Relaxed structures: Sc3YAl2N6

The amount of C in Sc3YAl2N6 was varied, by putting it in place of one N atom (site 6 of 6) in cells of 36, 24 and 12 atoms. In each cell the atoms and the lattice relaxed.

C substituting for N (site 6 of 6) in Sc3YAl2N6 (Cm), 5.56% C, spin-polarized, relaxed in r2SCAN (VASP):
36
Lattice="-5.8948 -5.2308 -0.3729 5.8948 -5.2308 0.3729 -1.4274 0 7.7322" pbc="T T T"
N -2.441 -5.231 0.145
N 3.47 -6.978 0.487
N 3.47 -3.483 0.487
N 1.007 -8.718 0.551
N 0.992 -5.231 0.576
N 1.007 -1.744 0.551
Sc -4.741 -5.231 1.248
Sc 0.994 -6.986 1.638
Sc 0.994 -3.476 1.638
Al -1.923 -8.642 1.968
Al -1.862 -5.231 1.989
Al -1.923 -1.819 1.968
N -1.076 -6.948 2.543
N -1.076 -3.513 2.543
C 4.846 -5.231 2.883
N -3.537 -5.231 3
N 2.279 -7.01 3.34
N 2.279 -3.452 3.34
Sc -3.074 -6.971 4.088
Sc -3.074 -3.49 4.088
Y -5.732 -5.231 4.322
Sc 2.793 -5.231 4.409
Y 0.124 -6.984 4.705
Y 0.124 -3.478 4.705
N -4.833 -6.972 5.293
N -4.833 -3.49 5.293
N 1.048 -5.231 5.66
N -1.846 -6.977 5.767
N -1.846 -3.484 5.767
N 4.049 -5.231 6.065
Sc -1.909 -8.735 6.841
Sc -1.909 -1.727 6.841
Sc -1.921 -5.231 6.861
Al -4.586 -6.986 7.138
Al -4.586 -3.476 7.138
Al 1.29 -5.231 7.525

C substituting for N (site 6 of 6) in Sc3YAl2N6 (Cm), 5.56% C, spin-polarized, relaxed in PBEsol (VASP):
36
Lattice="-5.791 -5.2387 -0.4426 5.791 -5.2387 0.4426 -1.3083 0 7.6911" pbc="T T T"
N -2.385 -5.239 0.116
N 3.41 -6.991 0.528
N 3.41 -3.486 0.528
N 0.984 -8.736 0.586
N 0.972 -5.239 0.6
N 0.984 -1.741 0.586
Sc -4.621 -5.239 1.189
Sc 1.042 -6.995 1.635
Sc 1.042 -3.483 1.635
Al -1.82 -8.669 1.935
Al -1.82 -1.808 1.935
Al -1.765 -5.239 1.957
N -1.014 -6.962 2.539
N -1.014 -3.515 2.539
N -3.453 -5.239 2.964
C 4.798 -5.239 2.966
N 2.265 -7.016 3.374
N 2.265 -3.462 3.374
Sc -2.976 -6.984 4.026
Sc -2.976 -3.494 4.026
Y -5.592 -5.239 4.234
Sc 2.79 -5.239 4.424
Y 0.16 -6.997 4.664
Y 0.16 -3.48 4.664
N -4.747 -6.987 5.211
N -4.747 -3.49 5.211
N 1.03 -5.239 5.641
N -1.802 -6.988 5.737
N -1.802 -3.489 5.737
N 3.983 -5.239 6.117
Sc -1.753 -8.745 6.797
Sc -1.76 -5.239 6.808
Sc -1.753 -1.732 6.797
Al -4.372 -6.994 7.041
Al -4.372 -3.484 7.041
Al 1.4 -5.239 7.491

C substituting for N (site 6 of 6) in Sc3YAl2N6 (Cm), 8.33% C, spin-polarized, relaxed in r2SCAN (VASP):
24
Lattice="-5.9183 1.7465 -0.3637 0.0037 6.9986 0.001 1.4452 3.4989 -7.7146" pbc="T T T"
N -0.972 5.231 -7.607
N -1.016 8.763 -7.572
N -3.449 6.979 -7.513
N -3.465 10.514 -7.537
Sc -3.33 8.751 -6.476
Sc -3.495 5.243 -6.434
Al -0.497 5.177 -5.748
Al -0.463 8.816 -5.721
N 0.346 3.504 -5.173
C 0.394 6.988 -5.213
N -2.194 5.217 -4.75
N -2.141 8.775 -4.715
Sc -1.658 6.986 -3.676
Sc -1.668 3.507 -3.618
Y -4.365 5.247 -3.381
Y -4.312 8.748 -3.39
N -3.426 3.504 -2.418
N -3.405 6.991 -2.449
N -0.418 3.505 -1.951
N -0.405 6.993 -2.016
Sc -0.466 1.739 -0.883
Sc -0.505 5.259 -0.875
Al -3.166 3.475 -0.569
Al -3.181 7.019 -0.596

C substituting for N (site 6 of 6) in Sc3YAl2N6 (Cm), 8.33% C, spin-polarized, relaxed in PBEsol (VASP):
24
Lattice="-5.813 1.7483 -0.4351 0.0037 7.0057 0.0004 1.3243 3.5031 -7.6778" pbc="T T T"
N -1.057 5.236 -7.601
N -1.086 8.775 -7.566
N -3.492 6.998 -7.518
N -3.506 10.516 -7.541
Sc -3.461 5.25 -6.477
Sc -3.329 8.76 -6.496
Al -0.515 5.196 -5.746
Al -0.481 8.811 -5.717
C 0.33 6.995 -5.156
N 0.288 3.508 -5.145
N -2.225 5.227 -4.753
N -2.173 8.779 -4.712
Sc -1.671 6.991 -3.694
Sc -1.685 3.513 -3.647
Y -4.339 5.252 -3.459
Y -4.285 8.757 -3.437
N -3.455 3.516 -2.464
N -3.424 6.989 -2.493
N -0.479 7 -1.994
N -0.491 3.509 -1.946
Sc -0.433 1.747 -0.89
Sc -0.472 5.26 -0.881
Al -3.088 7.018 -0.652
Al -3.075 3.487 -0.63

C substituting for N (site 6 of 6) in Sc3YAl2N6 (Cm), 16.7% C, spin-polarized, relaxed in r2SCAN (VASP):
12
Lattice="0 -3.5445 0 -5.9781 1.7723 -0.3557 1.4622 0 -7.6559" pbc="T T T"
N -1.019 -1.772 -7.539
N -3.475 0 -7.473
Sc -3.404 -1.772 -6.418
Al -0.52 -1.772 -5.672
C 0.375 0 -5.175
N -2.203 -1.772 -4.673
Sc -1.697 0 -3.612
Y -4.37 -1.772 -3.347
N -3.447 0 -2.422
N -0.414 0 -1.961
Sc -0.494 -1.772 -0.865
Al -3.205 0 -0.578

C substituting for N (site 6 of 6) in Sc3YAl2N6 (Cm), 16.7% C, spin-polarized, relaxed in PBEsol (VASP):
12
Lattice="0 -3.5488 0 -5.8522 1.7744 -0.4376 1.3249 0 -7.6273" pbc="T T T"
N -1.113 -1.774 -7.542
N -3.521 0 -7.494
Sc -3.385 -1.774 -6.47
Al -0.531 -1.774 -5.684
C 0.302 0 -5.127
N -2.237 -1.774 -4.685
Sc -1.698 0 -3.654
Y -4.332 -1.774 -3.418
N -3.46 0 -2.475
N -0.494 0 -1.944
Sc -0.468 -1.774 -0.872
Al -3.099 0 -0.644
